Relaxed structures: Ti4ZnInN2

In Ti4ZnInN2, one N atom in 8 was replaced by B, C or S. All runs used one cell of 32 atoms, in which the atoms and the lattice relaxed.

Ti4ZnInN2 (P-6m2), relaxed in PBEsol:
{"group": "P-6m2", "cell": {"a": 3.027, "c": 13.499}, "sites": [["In", "1f", "2/3", "1/3", 0.5], ["N", "2h", "1/3", "2/3", 0.2417], ["Ti", "2g", 0, 0, 0.3236], ["Ti", "2i", "2/3", "1/3", 0.1606], ["Zn", "1a", 0, 0, 0]]}

Ti4ZnInN2 (P-6m2), relaxed in r2SCAN+D3(BJ)-ATM:
{"group": "P-6m2", "cell": {"a": 3.032, "c": 13.571}, "sites": [["In", "1d", "1/3", "2/3", 0.5], ["N", "2i", "2/3", "1/3", 0.2413], ["Ti", "2g", 0, 0, 0.3242], ["Ti", "2h", "1/3", "2/3", 0.1595], ["Zn", "1a", 0, 0, 0]]}

Ti4ZnInN2 (P-6m2), relaxed in HSE03:
{"group": "P-6m2", "cell": {"a": 3.041, "c": 13.601}, "sites": [["In", "1f", "2/3", "1/3", 0.5], ["N", "2h", "1/3", "2/3", 0.2428], ["Ti", "2g", 0, 0, 0.3237], ["Ti", "2i", "2/3", "1/3", 0.1629], ["Zn", "1a", 0, 0, 0]]}

Ti4ZnInN2 (P-6m2), relaxed in HSE06:
{"group": "P-6m2", "cell": {"a": 3.039, "c": 13.586}, "sites": [["In", "1f", "2/3", "1/3", 0.5], ["N", "2h", "1/3", "2/3", 0.2427], ["Ti", "2g", 0, 0, 0.3238], ["Ti", "2i", "2/3", "1/3", 0.1629], ["Zn", "1a", 0, 0, 0]]}

B substituting for N in Ti4ZnInN2 (P-6m2), 1 in 8, relaxed in r2SCAN:
{"group": "P3m1", "cell": {"a": 6.129, "c": 13.641}, "sites": [["B", "1a", 0, 0, 0.2426], ["In", "1b", "1/3", "2/3", 0.5028], ["In", "3d", 0.3338, 0.1669, 0.5007], ["N", "1a", 0, 0, 0.7584], ["N", "3d", 0.5001, 0.0001, 0.2421], ["N", "3d", 0.5002, 0.0004, 0.7577], ["Ti", "1b", "1/3", "2/3", 0.1619], ["Ti", "1b", "1/3", "2/3", 0.8374], ["Ti", "1c", "2/3", "1/3", 0.3232], ["Ti", "1c", "2/3", "1/3", 0.6774], ["Ti", "3d", 0.1664, 0.3328, 0.677], ["Ti", "3d", 0.1706, 0.3412, 0.3254], ["Ti", "3d", 0.3333, 0.1666, 0.839], ["Ti", "3d", 0.3413, 0.1706, 0.1589], ["Zn", "1c", "2/3", "1/3", 0.9974], ["Zn", "3d", 0.1703, 0.3405, 0.9989]]}

B substituting for N in Ti4ZnInN2 (P-6m2), 1 in 8, relaxed in PBEsol:
{"group": "P3m1", "cell": {"a": 6.09, "c": 13.534}, "sites": [["B", "1a", 0, 0, 0.2427], ["In", "1b", "1/3", "2/3", 0.503], ["In", "3d", 0.3337, 0.1669, 0.5006], ["N", "1a", 0, 0, 0.7583], ["N", "3d", 0.5001, 0.0001, 0.2421], ["N", "3d", 0.5002, 0.0004, 0.7578], ["Ti", "1b", "1/3", "2/3", 0.1622], ["Ti", "1b", "1/3", "2/3", 0.8372], ["Ti", "1c", "2/3", "1/3", 0.3228], ["Ti", "1c", "2/3", "1/3", 0.6776], ["Ti", "3d", 0.1664, 0.3328, 0.6773], ["Ti", "3d", 0.1709, 0.3418, 0.3255], ["Ti", "3d", 0.3332, 0.1666, 0.8387], ["Ti", "3d", 0.3421, 0.1711, 0.1588], ["Zn", "1c", "2/3", "1/3", 0.9972], ["Zn", "3d", 0.1699, 0.3398, 0.999]]}

B substituting for N in Ti4ZnInN2 (P-6m2), 1 in 8, relaxed in r2SCAN+D3(BJ)-ATM:
{"group": "P3m1", "cell": {"a": 6.109, "c": 13.583}, "sites": [["B", "1a", 0, 0, 0.2425], ["In", "1b", "1/3", "2/3", 0.5028], ["In", "3d", 0.3338, 0.1669, 0.5006], ["N", "1a", 0, 0, 0.7585], ["N", "3d", 0.5001, 0.0002, 0.2419], ["N", "3d", 0.5002, 0.0004, 0.7579], ["Ti", "1b", "1/3", "2/3", 0.1614], ["Ti", "1b", "1/3", "2/3", 0.8379], ["Ti", "1c", "2/3", "1/3", 0.3233], ["Ti", "1c", "2/3", "1/3", 0.6772], ["Ti", "3d", 0.1664, 0.3327, 0.6768], ["Ti", "3d", 0.1706, 0.3411, 0.3255], ["Ti", "3d", 0.3333, 0.1666, 0.8395], ["Ti", "3d", 0.3412, 0.1706, 0.1583], ["Zn", "1c", "2/3", "1/3", 0.9974], ["Zn", "3d", 0.1703, 0.3405, 0.999]]}

B substituting for N in Ti4ZnInN2 (P-6m2), 1 in 8, relaxed in HSE03:
{"group": "P3m1", "cell": {"a": 6.109, "c": 13.674}, "sites": [["B", "1a", 0, 0, 0.244], ["In", "1b", "1/3", "2/3", 0.5028], ["In", "3d", 0.3336, 0.1668, 0.5007], ["N", "1a", 0, 0, 0.757], ["N", "3d", 0.5, 0.0001, 0.2432], ["N", "3d", 0.5002, 0.0003, 0.7567], ["Ti", "1b", "1/3", "2/3", 0.164], ["Ti", "1b", "1/3", "2/3", 0.835], ["Ti", "1c", "2/3", "1/3", 0.3235], ["Ti", "1c", "2/3", "1/3", 0.6773], ["Ti", "3d", 0.1665, 0.333, 0.6768], ["Ti", "3d", 0.1706, 0.3412, 0.3257], ["Ti", "3d", 0.3332, 0.1666, 0.8364], ["Ti", "3d", 0.3414, 0.1707, 0.1613], ["Zn", "1c", "2/3", "1/3", 0.9973], ["Zn", "3d", 0.1696, 0.3393, 0.9988]]}

B substituting for N in Ti4ZnInN2 (P-6m2), 1 in 8, relaxed in HSE06:
{"group": "P3m1", "cell": {"a": 6.104, "c": 13.662}, "sites": [["B", "1a", 0, 0, 0.2441], ["In", "1b", "1/3", "2/3", 0.5027], ["In", "3d", 0.3336, 0.1668, 0.5007], ["N", "1a", 0, 0, 0.757], ["N", "3d", 0.5, 0.0001, 0.2432], ["N", "3d", 0.5002, 0.0003, 0.7567], ["Ti", "1b", "1/3", "2/3", 0.164], ["Ti", "1b", "1/3", "2/3", 0.835], ["Ti", "1c", "2/3", "1/3", 0.3236], ["Ti", "1c", "2/3", "1/3", 0.6773], ["Ti", "3d", 0.1666, 0.3331, 0.6767], ["Ti", "3d", 0.1706, 0.3412, 0.3258], ["Ti", "3d", 0.3332, 0.1666, 0.8364], ["Ti", "3d", 0.3412, 0.1706, 0.1613], ["Zn", "1c", "2/3", "1/3", 0.9973], ["Zn", "3d", 0.1696, 0.3392, 0.9988]]}

C substituting for N in Ti4ZnInN2 (P-6m2), 1 in 8, relaxed in r2SCAN:
{"group": "P3m1", "cell": {"a": 6.106, "c": 13.617}, "sites": [["C", "1a", 0, 0, 0.2423], ["In", "1b", "1/3", "2/3", 0.5011], ["In", "3d", 0.3335, 0.1668, 0.5003], ["N", "1a", 0, 0, 0.7584], ["N", "3d", 0.5001, 0.0001, 0.2419], ["N", "3d", 0.5001, 0.0002, 0.7581], ["Ti", "1b", "1/3", "2/3", 0.161], ["Ti", "1b", "1/3", "2/3", 0.8387], ["Ti", "1c", "2/3", "1/3", 0.3234], ["Ti", "1c", "2/3", "1/3", 0.6766], ["Ti", "3d", 0.1665, 0.333, 0.6765], ["Ti", "3d", 0.1677, 0.3355, 0.3243], ["Ti", "3d", 0.3333, 0.1667, 0.8394], ["Ti", "3d", 0.3348, 0.1674, 0.1599], ["Zn", "1c", "2/3", "1/3", 0.9991], ["Zn", "3d", 0.1684, 0.3368, 0.9995]]}

C substituting for N in Ti4ZnInN2 (P-6m2), 1 in 8, relaxed in PBEsol:
{"group": "P3m1", "cell": {"a": 6.069, "c": 13.511}, "sites": [["C", "1a", 0, 0, 0.2424], ["In", "1b", "1/3", "2/3", 0.5012], ["In", "3d", 0.3335, 0.1667, 0.5003], ["N", "1a", 0, 0, 0.7583], ["N", "3d", 0.5, 0.0001, 0.2419], ["N", "3d", 0.5001, 0.0002, 0.758], ["Ti", "1b", "1/3", "2/3", 0.1613], ["Ti", "1b", "1/3", "2/3", 0.8384], ["Ti", "1c", "2/3", "1/3", 0.3232], ["Ti", "1c", "2/3", "1/3", 0.6769], ["Ti", "3d", 0.1665, 0.3331, 0.6768], ["Ti", "3d", 0.1678, 0.3357, 0.3242], ["Ti", "3d", 0.3333, 0.1667, 0.8391], ["Ti", "3d", 0.3351, 0.1675, 0.16], ["Zn", "1c", "2/3", "1/3", 0.999], ["Zn", "3d", 0.1682, 0.3364, 0.9995]]}

C substituting for N in Ti4ZnInN2 (P-6m2), 1 in 8, relaxed in r2SCAN+D3(BJ)-ATM:
{"group": "P3m1", "cell": {"a": 6.084, "c": 13.569}, "sites": [["C", "1a", 0, 0, 0.2421], ["In", "1b", "1/3", "2/3", 0.5011], ["In", "3d", 0.3335, 0.1668, 0.5002], ["N", "1a", 0, 0, 0.7586], ["N", "3d", 0.5001, 0.0001, 0.2417], ["N", "3d", 0.5001, 0.0002, 0.7583], ["Ti", "1b", "1/3", "2/3", 0.1605], ["Ti", "1b", "1/3", "2/3", 0.8393], ["Ti", "1c", "2/3", "1/3", 0.3236], ["Ti", "1c", "2/3", "1/3", 0.6764], ["Ti", "3d", 0.1665, 0.333, 0.6762], ["Ti", "3d", 0.1677, 0.3355, 0.3245], ["Ti", "3d", 0.3333, 0.1667, 0.84], ["Ti", "3d", 0.3348, 0.1674, 0.1593], ["Zn", "1c", "2/3", "1/3", 0.9991], ["Zn", "3d", 0.1684, 0.3369, 0.9995]]}

C substituting for N in Ti4ZnInN2 (P-6m2), 1 in 8, relaxed in HSE03:
{"group": "P3m1", "cell": {"a": 6.09, "c": 13.635}, "sites": [["C", "1a", 0, 0, 0.2436], ["In", "1b", "1/3", "2/3", 0.5013], ["In", "3d", 0.3335, 0.1667, 0.5003], ["N", "1a", 0, 0, 0.7572], ["N", "3d", 0.5, 0.0001, 0.243], ["N", "3d", 0.5001, 0.0001, 0.7569], ["Ti", "1b", "1/3", "2/3", 0.1633], ["Ti", "1b", "1/3", "2/3", 0.8362], ["Ti", "1c", "2/3", "1/3", 0.3236], ["Ti", "1c", "2/3", "1/3", 0.6766], ["Ti", "3d", 0.1666, 0.3331, 0.6765], ["Ti", "3d", 0.1678, 0.3355, 0.3246], ["Ti", "3d", 0.3334, 0.1667, 0.8368], ["Ti", "3d", 0.3348, 0.1674, 0.1623], ["Zn", "1c", "2/3", "1/3", 0.9989], ["Zn", "3d", 0.168, 0.336, 0.9994]]}

C substituting for N in Ti4ZnInN2 (P-6m2), 1 in 8, relaxed in HSE06:
{"group": "P3m1", "cell": {"a": 6.085, "c": 13.625}, "sites": [["C", "1a", 0, 0, 0.2437], ["In", "1b", "1/3", "2/3", 0.5013], ["In", "3d", 0.3334, 0.1667, 0.5003], ["N", "1a", 0, 0, 0.7572], ["N", "3d", 0.5, 0.0001, 0.243], ["N", "3d", 0.5001, 0.0001, 0.7569], ["Ti", "1b", "1/3", "2/3", 0.1633], ["Ti", "1b", "1/3", "2/3", 0.8362], ["Ti", "1c", "2/3", "1/3", 0.3237], ["Ti", "1c", "2/3", "1/3", 0.6765], ["Ti", "3d", 0.1666, 0.3332, 0.6764], ["Ti", "3d", 0.1678, 0.3356, 0.3247], ["Ti", "3d", 0.3334, 0.1667, 0.8367], ["Ti", "3d", 0.3348, 0.1674, 0.1623], ["Zn", "1c", "2/3", "1/3", 0.9989], ["Zn", "3d", 0.168, 0.3359, 0.9994]]}

S substituting for N in Ti4ZnInN2 (P-6m2), 1 in 8, relaxed in r2SCAN:
{"group": "P3m1", "cell": {"a": 6.153, "c": 13.713}, "sites": [["In", "1b", "1/3", "2/3", 0.5076], ["In", "3d", 0.3344, 0.1672, 0.502], ["N", "1a", 0, 0, 0.7593], ["N", "3d", 0.5001, 0.0002, 0.2412], ["N", "3d", 0.5003, 0.0005, 0.7582], ["S", "1a", 0, 0, 0.2413], ["Ti", "1b", "1/3", "2/3", 0.1599], ["Ti", "1b", "1/3", "2/3", 0.837], ["Ti", "1c", "2/3", "1/3", 0.3253], ["Ti", "1c", "2/3", "1/3", 0.6778], ["Ti", "3d", 0.1659, 0.3318, 0.6777], ["Ti", "3d", 0.1795, 0.3589, 0.3302], ["Ti", "3d", 0.3327, 0.1664, 0.8392], ["Ti", "3d", 0.3599, 0.18, 0.1535], ["Zn", "1c", "2/3", "1/3", 0.9926], ["Zn", "3d", 0.1708, 0.3415, 0.9978]]}

S substituting for N in Ti4ZnInN2 (P-6m2), 1 in 8, relaxed in PBEsol:
{"group": "P3m1", "cell": {"a": 6.116, "c": 13.598}, "sites": [["In", "1b", "1/3", "2/3", 0.5073], ["In", "3d", 0.3342, 0.1671, 0.502], ["N", "1a", 0, 0, 0.7589], ["N", "3d", 0.5, 0, 0.2416], ["N", "3d", 0.5002, 0.0004, 0.7581], ["S", "1a", 0, 0, 0.241], ["Ti", "1b", "1/3", "2/3", 0.1602], ["Ti", "1b", "1/3", "2/3", 0.837], ["Ti", "1c", "2/3", "1/3", 0.3251], ["Ti", "1c", "2/3", "1/3", 0.6779], ["Ti", "3d", 0.1661, 0.3322, 0.6779], ["Ti", "3d", 0.1789, 0.3578, 0.3297], ["Ti", "3d", 0.3327, 0.1664, 0.8386], ["Ti", "3d", 0.3599, 0.18, 0.1541], ["Zn", "1c", "2/3", "1/3", 0.9926], ["Zn", "3d", 0.1695, 0.339, 0.9979]]}

S substituting for N in Ti4ZnInN2 (P-6m2), 1 in 8, relaxed in r2SCAN+D3(BJ)-ATM:
{"group": "P3m1", "cell": {"a": 6.133, "c": 13.658}, "sites": [["In", "1b", "1/3", "2/3", 0.5076], ["In", "3d", 0.3344, 0.1672, 0.5019], ["N", "1a", 0, 0, 0.7594], ["N", "3d", 0.5001, 0.0003, 0.241], ["N", "3d", 0.5003, 0.0006, 0.7584], ["S", "1a", 0, 0, 0.2411], ["Ti", "1b", "1/3", "2/3", 0.1595], ["Ti", "1b", "1/3", "2/3", 0.8375], ["Ti", "1c", "2/3", "1/3", 0.3254], ["Ti", "1c", "2/3", "1/3", 0.6775], ["Ti", "3d", 0.1659, 0.3318, 0.6775], ["Ti", "3d", 0.1793, 0.3587, 0.3303], ["Ti", "3d", 0.3327, 0.1664, 0.8397], ["Ti", "3d", 0.3595, 0.1798, 0.153], ["Zn", "1c", "2/3", "1/3", 0.9926], ["Zn", "3d", 0.1709, 0.3418, 0.9979]]}

S substituting for N in Ti4ZnInN2 (P-6m2), 1 in 8, relaxed in HSE03:
{"group": "P3m1", "cell": {"a": 6.13, "c": 13.759}, "sites": [["In", "1b", "1/3", "2/3", 0.5076], ["In", "3d", 0.3343, 0.1671, 0.502], ["N", "1a", 0, 0, 0.758], ["N", "3d", 0.5001, 0.0002, 0.2423], ["N", "3d", 0.5003, 0.0005, 0.7571], ["S", "1a", 0, 0, 0.2423], ["Ti", "1b", "1/3", "2/3", 0.162], ["Ti", "1b", "1/3", "2/3", 0.8346], ["Ti", "1c", "2/3", "1/3", 0.3262], ["Ti", "1c", "2/3", "1/3", 0.6775], ["Ti", "3d", 0.166, 0.332, 0.6776], ["Ti", "3d", 0.1794, 0.3588, 0.3305], ["Ti", "3d", 0.3329, 0.1664, 0.8365], ["Ti", "3d", 0.3606, 0.1803, 0.1561], ["Zn", "1c", "2/3", "1/3", 0.9923], ["Zn", "3d", 0.1692, 0.3383, 0.9978]]}

S substituting for N in Ti4ZnInN2 (P-6m2), 1 in 8, relaxed in HSE06:
{"group": "P3m1", "cell": {"a": 6.121, "c": 13.752}, "sites": [["In", "1b", "1/3", "2/3", 0.5076], ["In", "3d", 0.3343, 0.1672, 0.5019], ["N", "1a", 0, 0, 0.7581], ["N", "3d", 0.5001, 0.0001, 0.2421], ["N", "3d", 0.5002, 0.0004, 0.7571], ["S", "1a", 0, 0, 0.2425], ["Ti", "1b", "1/3", "2/3", 0.1618], ["Ti", "1b", "1/3", "2/3", 0.8349], ["Ti", "1c", "2/3", "1/3", 0.3263], ["Ti", "1c", "2/3", "1/3", 0.6774], ["Ti", "3d", 0.166, 0.3319, 0.6775], ["Ti", "3d", 0.1795, 0.3589, 0.3307], ["Ti", "3d", 0.3329, 0.1664, 0.8366], ["Ti", "3d", 0.3604, 0.1802, 0.156], ["Zn", "1c", "2/3", "1/3", 0.9923], ["Zn", "3d", 0.1689, 0.3379, 0.9977]]}
